Relaxed structures: YLuSi2O7

The Y and Lu atoms of YLuSi2O7 were arranged in different patterns on the sites that they share. All patterns used one cell of 22 atoms with 4 of these sites, and the atoms and the lattice relaxed.

YLuSi2O7 (C2/m), relaxed in r2SCAN (VASP):
{"group": "C2/m", "cell": {"a": 10.474, "b": 8.912, "c": 6.83, "beta": 117.79}, "sites": [["Lu", "4g", 0, 0.3084, 0], ["O", "4i", 0.1421, 0, 0.5245], ["O", "4i", 0.1428, 0.5, 0.024], ["O", "4i", 0.2437, 0.5, 0.7433], ["O", "8j", 0.1107, 0.1503, 0.8806], ["O", "8j", 0.111, 0.3496, 0.3689], ["Si", "4i", 0.2057, 0.5, 0.483], ["Si", "4i", 0.207, 0, 0.9917], ["Y", "4h", 0, 0.195, 0.5]]}

YLuSi2O7 (C2/m), relaxed in PBEsol (VASP):
{"group": "C2/m", "cell": {"a": 10.468, "b": 8.893, "c": 6.802, "beta": 117.61}, "sites": [["Lu", "4g", 0, 0.3084, 0], ["O", "4i", 0.1414, 0, 0.5271], ["O", "4i", 0.1423, 0.5, 0.0263], ["O", "4i", 0.2442, 0.5, 0.7437], ["O", "8j", 0.1097, 0.1515, 0.8787], ["O", "8j", 0.1104, 0.3483, 0.368], ["Si", "4i", 0.2055, 0.5, 0.4812], ["Si", "4i", 0.2064, 0, 0.9895], ["Y", "4h", 0, 0.195, 0.5]]}

YLuSi2O7 (C2/c), relaxed in PBEsol (VASP):
{"group": "C2/c", "cell": {"a": 10.464, "b": 8.909, "c": 6.802, "beta": 117.55}, "sites": [["Lu", "4e", 0, 0.4426, 0.25], ["O", "4c", 0.25, 0.25, 0], ["O", "8f", 0.1092, 0.1001, 0.623], ["O", "8f", 0.1102, 0.4028, 0.6236], ["O", "8f", 0.1421, 0.2525, 0.2771], ["Si", "8f", 0.2057, 0.2507, 0.7353], ["Y", "4e", 0, 0.0569, 0.25]]}
